Relaxed structures: AgSbTi2O6

Biaxial strain was applied to AgSbTi2O6 in the (0001) plane. Positive strain is tensile. Indices refer to the conventional cell of the ordered crystal (R3). The atoms and the rest of the lattice relaxed, so that the only stress is the imposed one.

AgSbTi2O6 (R3), -0.75% biaxial strain in the (0001) plane, relaxed in PBE (VASP):
{"group": "R3", "cell": {"a": 5.17, "c": 17.598}, "sites": [["Ag", "3a", 0, 0, 0.3649], ["O", "9b", 0.0035, 0.6257, 0.4421], ["O", "9b", 0.0152, 0.3366, 0.8994], ["Sb", "3a", 0, 0, 0.6196], ["Ti", "3a", 0, 0, 0.1591], ["Ti", "3a", 0, 0, 0.8319]]}

AgSbTi2O6 (R3), -1.5% biaxial strain in the (0001) plane, relaxed in PBE (VASP):
{"group": "R3", "cell": {"a": 5.131, "c": 17.722}, "sites": [["Ag", "3a", 0, 0, 0.6362], ["O", "9b", 0.0033, 0.3495, 0.4339], ["O", "9b", 0.0414, 0.7046, 0.891], ["Sb", "3a", 0, 0, 0.3803], ["Ti", "3a", 0, 0, 0.1682], ["Ti", "3a", 0, 0, 0.8407]]}

AgSbTi2O6 (R3), -2.25% biaxial strain in the (0001) plane, relaxed in PBE (VASP):
{"group": "R3", "cell": {"a": 5.092, "c": 17.849}, "sites": [["Ag", "3a", 0, 0, 0.3628], ["O", "9b", 0.0034, 0.6318, 0.4426], ["O", "9b", 0.017, 0.3367, 0.8995], ["Sb", "3a", 0, 0, 0.6198], ["Ti", "3a", 0, 0, 0.1595], ["Ti", "3a", 0, 0, 0.8317]]}

AgSbTi2O6 (R3), -2.25% biaxial strain in the (0001) plane, other dimensions held, relaxed in PBE (VASP):
{"group": "R3", "cell": {"a": 5.092, "c": 17.48}, "sites": [["Ag", "3a", 0, 0, 0.3609], ["O", "9b", 0.0041, 0.6316, 0.4413], ["O", "9b", 0.0176, 0.3369, 0.9006], ["Sb", "3a", 0, 0, 0.6223], ["Ti", "3a", 0, 0, 0.1587], ["Ti", "3a", 0, 0, 0.8325]]}
